Cubic Hf2Co6B from first principles

The starting structure is a calculated one, made by putting other elements into a structure from the Materials Project or the Crystallography Open Database and relaxing it with the learned potential PET-OMat.

VASP relaxed the cell in PBEsol, with PBE PAW potentials (B, Co, Hf_pv), a 520 eV cutoff, Gaussian smearing of 0.1 eV. That geometry also served for r2SCAN-L (VASP). A copy was also relaxed with the machine-learned potential MACE-MPA-0.

Computing times, on virtual CPUs of a shared Intel Xeon server
Method | k-points | One run
PBEsol (VASP) | 8×8×8 | not given
r2SCAN-L (VASP) | 8×8×8 | not given
SCAN (GPAW) | 8×8×8 | 4.4 min on 8 CPUs
MACE-MPA-0 | n/a | under 1 s on 1 CPU
PBEsol+DMFT (w2dynamics) | 10×10×10 | not given
One run is the wall time to compute the 9-atom cell from scratch, at fixed geometry with those k-points, plus any analysis of its bands, orbitals and charges, which differs between methods. DMFT's k-points and times are for primitive cells, which can have fewer atoms, and one run covers its bands and all the iterations of its loop.

The orbital moments come from the runs for the magnetic anisotropy, which add spin-orbit coupling to each method's collinear density on a finer k-mesh than the one listed (in the first method, 10×10×10), with the spins along a cube axis. The element is Co. Such a moment is a mean over its atoms, is positive along an atom's spin, and counts only what lies near the atom, in a way that differs between programs. In tests, PBEsol's were about right for Ni, but 25 to 40% below the measured ones for Fe and Co. r2SCAN-L is an orbital-free form of r2SCAN, which takes the density's Laplacian in place of the kinetic energy density. The density of states is a broadened average over interpolated bands, and can be 20% or more from the value at the Fermi level itself. The spins were started parallel, and another order may lie lower.

Cubic, Fm-3m (No. 225), with a = 7.427 Å
B 4a (0, 0, 0)
Co 24e (0, 0, 0.261)
Hf 8c (1/4, 1/4, 1/4)

Property | PBEsol | MACE-MPA-0 | r2SCAN-L
Formation energy (eV/atom) | −0.476 | −0.419 | n/a
Spin moment per atom (μB) | 0.21 | n/a | 0.31
Volume per atom (Å³) | 11.38 | 12.00 | n/a
Orbital moment of the most magnetic element (μB) | 0.014 | n/a | n/a
Bulk modulus (GPa) | 219 | 183 | n/a
Density of states at E_F (states/eV per atom) | 0.81 | n/a | 0.38

It has no band gap in PBEsol, and the states at the Fermi level are mainly Co d. Dynamical mean-field theory (PBEsol+DMFT in w2dynamics; U = 7.3 eV and J = 0.88 eV on Co d) describes the paramagnet at 600 K. Such results depend on U and J. The paramagnet is a Fermi liquid. It has a mass enhancement of 1.5 and no large unscreened d moment.

At 0 K, PBEsol finds no imaginary vibration at the zone centre.